Triclinic ZrGeSSe3 from first principles

ZrGeSSe3 was derived from Sn2SSe3 (P-1) by replacing Sn by Zr, then replacing 50% of the Zr by Ge in an ordered pattern.

rev-vdW-DF2: plane-wave DFT (VASP), gave the structure
r2SCAN+D3(BJ): meta-GGA DFT (GPAW), at the rev-vdW-DF2 geometry
HLE17: meta-GGA DFT (VASP), at the rev-vdW-DF2 geometry

Computing times, on virtual CPUs of a shared Intel Xeon server
Method | k-points | One run
rev-vdW-DF2 (VASP) | 5×5×5 | not given
r2SCAN+D3(BJ) (GPAW) | 5×5×5 | 9.5 min on 8 CPUs
HLE17 (VASP) | 5×5×5 | not given
One run is the wall time to compute the 12-atom cell from scratch, at fixed geometry with those k-points, plus any analysis of its bands, orbitals and charges, which differs between methods.

The formation energy's elemental references include the S8 molecule. HLE17 is the meta-GGA TPSS with its exchange raised by a quarter and its correlation halved, for band gaps. The density of states is a broadened average over interpolated bands, and can be 20% or more from the value at the Fermi level itself.

Property | Method and value
Formation energy (eV/atom) | rev-vdW-DF2 gives −0.753
Volume per atom (Å³) | rev-vdW-DF2 gives 24.56
Density of states within 0.4 eV of E_F (states/eV per atom) | rev-vdW-DF2 gives 0.21, r2SCAN+D3(BJ) gives 0.15, HLE17 gives 0.16

It has no band gap in rev-vdW-DF2, and the states at the Fermi level are mainly Se p.

Its rev-vdW-DF2 energy of mixing from Zr2SSe3 and Ge2SSe3 in the P-1 structure is +49 meV/atom.

The crystal is triclinic (P1). Its primitive cell in extended XYZ format, in Å:
12
Lattice="6.654 -0.124 0.1755 0.166 7.2019 0.0694 2.2955 3.5105 6.2393" pbc="T T T"
S 3.11 8.022 3.298
S 6.342 2.557 3.258
Se 1.688 6.236 0.298
Se 7.202 4.336 6.316
Se 3.259 4.394 3.287
Se 6.307 6.207 3.388
Se 1.645 2.681 0.294
Se 7.304 7.91 6.388
Ge 6.84 0.772 1.578
Ge 6.927 4.355 1.658
Zr 1.863 2.603 4.503
Zr 2.039 6.255 4.569